Relaxed structures: Mg2MnGaN4

One point defect at a time was put into Mg2MnGaN4: N vacancy (site 2 of 3); N vacancy (site 3 of 3); Ga-on-Mn antisite. The perfect cell has 32 atoms. Its lattice was held, and the atoms relaxed.

Mg2MnGaN4 (Pmn21), spin-polarized, relaxed in r2SCAN:
{"group": "Pmn2_1", "cell": {"a": 6.372, "b": 5.7, "c": 5.14}, "sites": [["Ga", "2a", 0, 0.3467, 0.5041], ["Mg", "4b", 0.2486, 0.1727, 0.9993], ["Mn", "2a", 0, 0.6676, 0.0056], ["N", "2a", 0, 0.3778, 0.8825], ["N", "2a", 0, 0.6538, 0.3484], ["N", "4b", 0.2375, 0.8175, 0.908]]}

Mg2MnGaN4 (Pmn21), spin-polarized, relaxed in PBEsol:
{"group": "Pmn2_1", "cell": {"a": 6.375, "b": 5.694, "c": 5.138}, "sites": [["Ga", "2a", 0, 0.3457, 0.504], ["Mg", "4b", 0.2488, 0.1735, 0.9996], ["Mn", "2a", 0, 0.6688, 0.005], ["N", "2a", 0, 0.3797, 0.8826], ["N", "2a", 0, 0.6527, 0.3465], ["N", "4b", 0.2371, 0.8175, 0.909]]}

Mg2MnGaN4 (Pmn21), spin-polarized, relaxed in r2SCAN+rVV10:
{"group": "Pmn2_1", "cell": {"a": 6.359, "b": 5.691, "c": 5.128}, "sites": [["Ga", "2a", 0, 0.3466, 0.504], ["Mg", "4b", 0.2486, 0.1724, 0.9992], ["Mn", "2a", 0, 0.6676, 0.0055], ["N", "2a", 0, 0.3775, 0.8828], ["N", "2a", 0, 0.654, 0.3487], ["N", "4b", 0.2377, 0.8176, 0.9079]]}

A neutral N vacancy (site 2 of 3) in Mg2MnGaN4 (Pmn21), 32-atom cell, spin-polarized, relaxed in r2SCAN:
31
Lattice="0 5.7005 5.1401 0 -5.7005 5.1401 6.3723 0 5.1401" pbc="T T T"
Ga 0 -1.95 2.595
Mg 1.585 1.01 2.58
N 1.674 -1.014 3.06
Mn 0 -3.805 5.101
Mg 4.787 -0.971 5.121
Ga 3.2 1.987 5.105
Mg 1.588 -0.979 5.162
Mn 0 1.943 5.25
N 1.511 -4.656 5.614
N 1.54 1.046 5.572
N 4.861 1.044 5.614
N 0 -2.155 5.723
N 0 3.598 5.788
N 3.2 -1.968 5.911
Ga 0 -2.171 7.718
Mn 3.194 -1.885 7.673
Mg 1.604 0.963 7.688
Mg 4.788 1.01 7.721
Mn 3.178 3.816 7.673
N 1.657 -1.087 8.163
N 4.699 -1.014 8.201
N 4.715 4.613 8.163
N 3.179 -3.549 8.299
N 3.194 2.151 8.299
N 0 1.966 8.476
Ga 3.173 1.987 10.245
Mg 1.585 -0.971 10.262
Mg 4.784 -0.979 10.302
N 4.833 1.046 10.712
N 3.172 -1.968 11.051
Mg 4.768 0.963 12.828

A neutral N vacancy (site 2 of 3) in Mg2MnGaN4 (Pmn21), 32-atom cell, spin-polarized, relaxed in PBEsol:
31
Lattice="0 5.6943 5.1381 0 -5.6943 5.1381 6.3746 0 5.1381" pbc="T T T"
Ga 0 -1.948 2.593
Mg 1.576 1.013 2.599
N 1.675 -1.019 3.053
Mn 0 -3.812 5.108
Mg 4.788 -0.972 5.119
Ga 3.209 1.982 5.1
Mg 1.587 -0.987 5.157
Mn 0 1.931 5.253
N 1.538 1.048 5.545
N 1.508 -4.651 5.621
N 4.867 1.043 5.621
N 0 -2.165 5.731
N 0 3.579 5.778
N 3.202 -1.971 5.915
Ga 0 -2.141 7.725
Mn 3.197 -1.876 7.671
Mg 1.603 0.969 7.673
Mg 4.799 1.013 7.737
Mn 3.177 3.819 7.671
N 1.661 -1.083 8.155
N 4.7 -1.019 8.192
N 4.714 4.611 8.155
N 3.181 -3.535 8.293
N 3.193 2.159 8.293
N 0 1.965 8.487
Ga 3.165 1.982 10.238
Mg 1.587 -0.972 10.258
Mg 4.787 -0.987 10.295
N 4.837 1.048 10.683
N 3.173 -1.971 11.053
Mg 4.772 0.969 12.811

A neutral N vacancy (site 2 of 3) in Mg2MnGaN4 (Pmn21), 32-atom cell, spin-polarized, relaxed in r2SCAN+rVV10:
31
Lattice="0 5.6913 5.128 0 -5.6913 5.128 6.3594 0 5.128" pbc="T T T"
Ga 0 -1.948 2.589
Mg 1.578 1.009 2.582
N 1.669 -1.012 3.055
Mn 0 -3.8 5.091
Mg 4.778 -0.967 5.11
Ga 3.195 1.983 5.093
Mg 1.584 -0.977 5.151
Mn 0 1.942 5.229
N 1.509 -4.65 5.605
N 1.536 1.044 5.553
N 4.85 1.042 5.605
N 0 -2.151 5.712
N 0 3.594 5.772
N 3.194 -1.963 5.895
Ga 0 -2.17 7.704
Mn 3.189 -1.882 7.656
Mg 1.6 0.959 7.666
Mg 4.782 1.009 7.71
Mn 3.171 3.81 7.656
N 1.652 -1.085 8.144
N 4.708 4.607 8.144
N 4.69 -1.012 8.183
N 3.175 -3.545 8.278
N 3.185 2.146 8.278
N 0 1.96 8.455
Mg 1.582 -0.967 10.238
Ga 3.164 1.983 10.221
Mg 4.776 -0.977 10.279
N 4.823 1.044 10.681
N 3.165 -1.963 11.023
Mg 4.759 0.959 12.794

A neutral N vacancy (site 3 of 3) in Mg2MnGaN4 (Pmn21), 32-atom cell, spin-polarized, relaxed in r2SCAN:
31
Lattice="0 5.7005 5.1401 0 -5.7005 5.1401 6.3723 0 5.1401" pbc="T T T"
Mg 1.642 0.993 2.691
N 1.664 -1.033 3.008
N 0.011 1.989 3.313
Mg 1.59 -1.008 5.127
Mn 0.012 1.907 5.092
Ga 3.177 1.98 5.128
Mg 4.771 -1.017 5.15
N 1.528 1.029 5.57
N 4.812 1.018 5.631
N 0.025 3.577 5.726
N 0.003 -2.116 5.764
N 3.167 -2.032 5.929
Ga 6.371 -1.985 7.666
Ga 0.008 -1.947 7.697
Mn 3.195 -1.887 7.679
Mg 1.618 0.986 7.669
Mg 4.769 0.99 7.741
Mn 3.196 3.795 7.695
N 1.687 -1.016 8.204
N 4.709 -1.041 8.173
N 4.693 4.671 8.193
N 3.215 -3.533 8.326
N 3.175 2.156 8.343
N 0.023 1.954 8.465
Mn 6.222 -3.746 10.222
Mg 1.63 -0.98 10.294
Mg 4.791 -0.969 10.282
Ga 3.12 1.864 10.304
N 4.894 1.053 10.728
N 3.207 -1.978 11.069
Mg 4.776 0.987 12.823

A neutral N vacancy (site 3 of 3) in Mg2MnGaN4 (Pmn21), 32-atom cell, spin-polarized, relaxed in PBEsol:
31
Lattice="0 5.6943 5.1381 0 -5.6943 5.1381 6.3746 0 5.1381" pbc="T T T"
Ga 0 -1.979 2.526
Mg 1.634 1.002 2.652
N 1.668 -1.029 2.997
N 0.012 1.993 3.324
Mg 1.593 -1.011 5.117
Mg 4.772 -1.024 5.15
Mn 0.015 1.897 5.093
Ga 3.17 1.976 5.12
N 1.524 1.026 5.567
N 4.811 1.013 5.624
N 0.026 3.559 5.724
N 0.01 -2.131 5.77
N 3.165 -2.038 5.938
N 3.203 3.715 5.935
Ga 0.014 -1.937 7.702
Mn 3.198 -1.877 7.68
Mg 1.623 0.987 7.663
Mg 4.773 0.993 7.738
Mn 3.198 3.798 7.695
N 1.695 -1.014 8.204
N 4.711 -1.041 8.167
N 4.694 4.665 8.185
N 3.212 -3.521 8.317
N 3.177 2.165 8.342
N 0.031 1.953 8.473
Mn 6.208 -3.744 10.217
Mg 1.625 -0.964 10.298
Mg 4.793 -0.978 10.279
Ga 3.121 1.857 10.3
N 4.903 1.049 10.719
Mg 4.779 0.99 12.818

A neutral N vacancy (site 3 of 3) in Mg2MnGaN4 (Pmn21), 32-atom cell, spin-polarized, relaxed in r2SCAN+rVV10:
31
Lattice="0 5.6913 5.128 0 -5.6913 5.128 6.3594 0 5.128" pbc="T T T"
Mg 1.638 0.993 2.671
N 1.66 -1.028 2.998
N 0.012 1.985 3.303
Mg 1.587 -1.004 5.111
Mg 4.761 -1.014 5.14
Mn 0.012 1.904 5.079
Ga 3.17 1.975 5.116
N 1.524 1.026 5.559
N 4.803 1.015 5.62
N 0.005 -2.112 5.75
N 0.026 3.572 5.71
N 3.159 -2.028 5.913
Ga 6.358 -1.983 7.649
Ga 0.009 -1.942 7.681
Mn 3.188 -1.884 7.662
Mg 1.615 0.983 7.65
Mg 4.758 0.987 7.725
Mn 3.19 3.789 7.678
N 1.683 -1.013 8.188
N 4.7 -1.039 8.154
N 4.684 4.665 8.175
N 3.208 -3.53 8.305
N 3.167 2.151 8.325
N 0.024 1.949 8.446
Mn 6.216 -3.744 10.202
Mg 1.626 -0.968 10.276
Mg 4.783 -0.968 10.258
Ga 3.108 1.859 10.282
N 4.882 1.05 10.702
N 3.201 -1.975 11.041
Mg 4.767 0.984 12.793

A neutral Ga-on-Mn antisite in Mg2MnGaN4 (Pmn21), 32-atom cell, spin-polarized, relaxed in r2SCAN:
32
Lattice="0 5.7005 5.1401 0 -5.7005 5.1401 6.3723 0 5.1401" pbc="T T T"
Ga 0 -1.956 2.497
Mg 1.596 0.988 2.541
N 1.728 -1.053 3.049
N 0 1.928 3.215
Mn 0 -3.777 5.082
Ga 0 1.899 5.115
Mg 1.609 -0.964 5.156
Mg 4.799 -0.957 5.151
Ga 3.149 1.926 5.161
N 1.505 -4.629 5.567
N 4.867 1.072 5.567
N 0 -2.123 5.697
N 1.619 0.965 5.676
N 0 3.702 5.774
N 3.197 -1.998 5.976
N 3.176 3.702 5.976
Ga 0 -2.055 7.663
Mn 3.177 -1.893 7.694
Mg 1.613 0.977 7.707
Mg 4.776 0.988 7.681
Mn 3.195 3.807 7.694
N 1.689 -1.075 8.181
N 4.644 -1.053 8.189
N 4.684 4.625 8.181
N 3.178 -3.494 8.341
N 3.194 2.207 8.341
N 0 1.995 8.467
Mg 1.574 -0.957 10.291
Mg 4.763 -0.964 10.296
Ga 3.224 1.926 10.301
N 4.753 0.965 10.816
Mg 4.759 0.977 12.847

A neutral Ga-on-Mn antisite in Mg2MnGaN4 (Pmn21), 32-atom cell, spin-polarized, relaxed in PBEsol:
32
Lattice="0 5.6943 5.1381 0 -5.6943 5.1381 6.3746 0 5.1381" pbc="T T T"
Ga 0 -1.938 2.493
Mg 1.601 0.99 2.541
N 1.729 -1.05 3.043
N 0 1.924 3.215
N 0 -3.687 3.341
Mn 0 -3.779 5.079
Mg 1.61 -0.973 5.15
Ga 0 1.897 5.113
Mg 4.794 -0.963 5.151
Ga 3.145 1.925 5.154
N 1.496 -4.615 5.555
N 4.878 1.079 5.555
N 0 -2.143 5.696
N 1.618 0.959 5.673
N 0 3.697 5.77
N 3.192 -2.002 5.977
N 3.182 3.692 5.977
Ga 0 -2.048 7.675
Mn 3.176 -1.887 7.694
Mg 1.613 0.977 7.706
Mg 4.773 0.99 7.679
Mn 3.198 3.808 7.694
N 1.688 -1.071 8.178
N 4.646 -1.05 8.181
N 4.686 4.623 8.178
N 3.185 -3.488 8.336
N 3.189 2.206 8.336
Mg 1.58 -0.963 10.289
Mg 4.765 -0.973 10.288
Ga 3.23 1.925 10.292
N 4.756 0.959 10.812
Mg 4.762 0.977 12.844

A neutral Ga-on-Mn antisite in Mg2MnGaN4 (Pmn21), 32-atom cell, spin-polarized, relaxed in r2SCAN+rVV10:
32
Lattice="0 5.6913 5.128 0 -5.6913 5.128 6.3594 0 5.128" pbc="T T T"
Ga 0 -1.951 2.491
Mg 1.594 0.984 2.535
N 1.723 -1.05 3.043
N 0 1.924 3.206
Mn 0 -3.771 5.071
Mg 1.605 -0.962 5.143
Mg 4.788 -0.954 5.139
Ga 0 1.895 5.104
Ga 3.142 1.923 5.149
N 1.503 -4.622 5.554
N 4.856 1.069 5.554
N 0 -2.118 5.683
N 1.616 0.963 5.664
N 0 3.696 5.758
N 3.19 -1.994 5.96
N 3.17 3.697 5.96
Ga 0 -2.05 7.646
Mn 3.171 -1.89 7.676
Mg 1.61 0.974 7.692
Mg 4.765 0.984 7.663
Mn 3.189 3.802 7.676
N 1.684 -1.073 8.162
N 4.636 -1.05 8.171
N 4.676 4.619 8.162
N 3.171 -3.49 8.32
N 3.188 2.202 8.32
N 0 1.992 8.446
Mg 1.572 -0.954 10.267
Mg 4.754 -0.962 10.271
Ga 3.218 1.923 10.277
N 4.744 0.963 10.792
Mg 4.75 0.974 12.82
